Relaxed structures: W6C5

Films of W6C5 with (110) faces were cut to different thicknesses. Each has the bulk's composition, and bare surfaces. The in-plane lattice was held at the bulk's, and all atoms relaxed.

W6C5 (C2/m), relaxed in r2SCAN (VASP):
{"group": "C2/m", "cell": {"a": 5.292, "b": 9.181, "c": 5.271, "beta": 109.4}, "sites": [["C", "2d", 0, 0.5, 0.5], ["C", "4g", 0, 0.3357, 0], ["C", "4h", 0, 0.1734, 0.5], ["W", "4i", 0.2384, 0, 0.7724], ["W", "8j", 0.2278, 0.1562, 0.2296]]}

The (110) surface of W6C5 (C2/m), 4.4 Å film, relaxed in r2SCAN (VASP):
11
Lattice="5.271 0.0003 0 -0.8792 5.225 0 0 0 16.7254" pbc="T T F"
W 0.918 2.155 6.802
C 1.772 3.935 6.78
W 3.481 0.462 7.418
C 4.331 2.526 7.394
W -0.138 4.494 8.046
C 1.756 1.195 8.363
W 2.771 3.122 8.679
W 0.031 1.928 9.307
C 3.573 5.089 9.332
W 2.594 0.235 9.923
C 0.861 3.68 9.945

The (110) surface of W6C5 (C2/m), 8.7 Å film, relaxed in r2SCAN (VASP):
22
Lattice="5.271 0.0003 0 -0.8792 5.225 0 0 0 21.0849" pbc="T T F"
C 1.867 3.889 6.722
W 0.921 2.075 6.805
W 3.491 0.43 7.41
C 4.369 2.449 7.401
W 0.116 4.307 8.043
C 1.716 1.183 8.373
W 2.817 3.056 8.642
C 3.555 5.03 9.046
W -0.128 1.819 9.598
C 0.93 3.786 9.802
W 2.722 0.609 10.212
W 4.303 4.171 10.872
C 0.824 0.994 11.282
W 1.881 2.961 11.487
C 2.59 4.975 12.039
W 4.207 1.724 12.443
C 0.038 3.597 12.712
W 1.638 0.473 13.042
C 2.656 2.332 13.683
W 3.533 4.351 13.674
W 0.832 2.705 14.28
C -0.114 0.891 14.363

The (110) surface of W6C5 (C2/m), 13.1 Å film, relaxed in r2SCAN (VASP):
33
Lattice="5.271 0.0003 0 -0.8792 5.225 0 0 0 25.4443" pbc="T T F"
C 1.854 3.91 6.738
W 0.912 2.105 6.795
W 3.463 0.456 7.419
C 4.353 2.465 7.386
W 0.089 4.313 8.054
C 1.695 1.185 8.351
W 2.799 3.061 8.679
C 3.554 5.04 9.028
W -0.103 1.822 9.55
C 0.948 3.784 9.793
W 2.727 0.591 10.2
W 4.304 4.19 10.846
C 0.876 0.971 11.281
W 1.876 2.952 11.512
C 2.64 4.9 11.996
W 4.321 1.687 12.244
C -0.003 3.585 12.722
W 1.824 0.258 13.2
C 2.626 2.27 13.449
W 3.39 4.218 13.932
C -0.002 0.974 14.164
W 0.962 2.981 14.598
W 3.418 1.354 15.244
C 4.318 3.386 15.651
W 0.977 0.123 15.894
C 1.712 2.131 16.416
W 2.467 4.109 16.765
C 4.45 0.76 17.093
W -0.095 2.857 17.39
W 2.682 1.489 18.026
C 0.913 4.705 18.058
W 4.354 5.065 18.65
C 3.412 3.26 18.707
